Crystal record: Ti2WAu (Ama2)

This crystal was derived from Ti2VAu (Ama2) by replacing V by W.

Method
The DFT code relaxed the cell in r2SCAN, with the DFT code's soft PAW datasets, plane waves to 500 eV, Gaussian smearing of 0.1 eV. A copy was also relaxed with PBEsol.

Computing times, on virtual CPUs of a shared Intel Xeon server
Method | k-points | One run
r2SCAN | 7×7×7 | 2.3 min on 1 CPU
PBEsol | 7×7×7 | 75 s on 1 CPU
r2SCAN+SOC | 7×7×7 | 3.2 min on 6 CPUs
HSE06 | 6×6×6 | 2.4 min on 4 CPUs
PBEsol+DMFT (w2dynamics) | 8×8×8 | not given
One run is the wall time to compute the 8-atom cell from scratch, at fixed geometry with those k-points, plus any analysis of its bands, orbitals and charges, which differs between methods. DMFT's k-points and times are for primitive cells, which can have fewer atoms, and one run covers its bands and all the iterations of its loop.

The resistivity is only the part that phonons cause in a perfect, ordered crystal, by the Boltzmann equation with harmonic phonons and no thermal expansion. In tests, half of 74 compounds measured 1.1 to 2 times r2SCAN's value, or 1.2 to 2.1 times PBEsol's, in part from their defects. A quarter measured more, carbides often several times as much, and a few about a third less than was computed. Spin-orbit coupling is left out, and can matter with Au or W: in tests with Ta, W, Re, Ir and Pt, leaving it out put the resistivity 4 to 36% low. The mean over directions is the inverse of the mean conductivity, and is near a polycrystal's value.

Structure
The crystal is orthorhombic, Ama2 (No. 40), with a = 5.029 Å, b = 7.246 Å, c = 7.102 Å. Its sites are Ti 4a (0, 0, 0.993), 4b (1/4, 0.130, 0.385); W 4b (1/4, 0.388, 0.140); Au 4b (3/4, 0.232, 0.255).

Stability
At 0 K, r2SCAN finds no imaginary vibration in a supercell of 64 atoms.

Properties
Formation energy (eV/atom): r2SCAN gives −0.202, PBEsol gives −0.232
Volume per atom (Å³): r2SCAN gives 16.18, PBEsol gives 15.85
Resistivity from phonons at 300 K (mean over directions), in μΩ cm: r2SCAN gives 66.4, PBEsol gives 71.6
Bulk modulus (GPa): PBEsol gives 195

It has no band gap in r2SCAN, and the states at the Fermi level are mainly Ti d and W d. It has none in HSE06 either. Dynamical mean-field theory (PBEsol+DMFT in w2dynamics; U = 3.7 eV and J = 0.57 eV on Ti d) describes the paramagnet at 600 K. Such results depend on U and J. The paramagnet is a Fermi liquid. It has a mass enhancement of 1.1 and no large unscreened d moment.